Computed properties of Pb3LaTa3O12 (R3m)

Pb3LaTa3O12 was modelled from Sr3LaTa3O12 (R3m) by replacing Sr by Pb.

Method
PBEsol: plane-wave DFT (VASP), gave the structure
SevenNet-0: machine-learned potential, relaxed for itself

Computing times, on virtual CPUs of a shared server
Method | k-points | One run
PBEsol (VASP) | 4×4×4 | 2.9 min on 8 CPUs
SevenNet-0 | n/a | under 1 s on 1 CPU
One run is the wall time to compute the 19-atom cell from scratch, at fixed geometry with those k-points, plus any analysis of its bands, orbitals and charges, which differs between methods.

A machine-learned potential finds that this structure, once disturbed, distorts and gains at least 19 meV per atom. Spin-orbit coupling is left out of the properties listed below, though the crystal holds Pb.

Structure
{"space_group": "R3m (No. 160, hexagonal axes)", "abc_angstrom": [5.657, 5.657, 27.039], "angles": [90, 90, 120], "sites": [["O", "9b", 0.5044, 0.0088, 0.2891], ["O", "9b", 0.1676, 0.3352, 0.0412], ["O", "9b", 0.1639, 0.3278, 0.2094], ["O", "9b", 0.5038, 0.0075, 0.1243], ["Pb", "3a", 0, 0, 0.1419], ["Pb", "3a", 0, 0, 0.7221], ["Pb", "3a", 0, 0, 0.281], ["La", "3a", 0, 0, 0.8602], ["Ta", "3a", 0, 0, 0.5793], ["Ta", "3a", 0, 0, 0.4224], ["Ta", "3a", 0, 0, 0.0014]]}

Properties
Method | Band gap (eV) | Formation energy (eV/atom) | Volume per atom (Å³) | Harmonic-mean electron mass (m_e)
PBEsol | 2.94 | −2.498 | 13.14 | 0.687
SevenNet-0 | n/a | −2.451 | 13.61 | n/a

In PBEsol the gap is direct; the valence edge is mainly O p and Pb s; the conduction edge is mainly Ta d.

Stability
At 0 K, SevenNet-0 finds it unstable, with imaginary vibration at the zone centre (down to 160i cm⁻¹).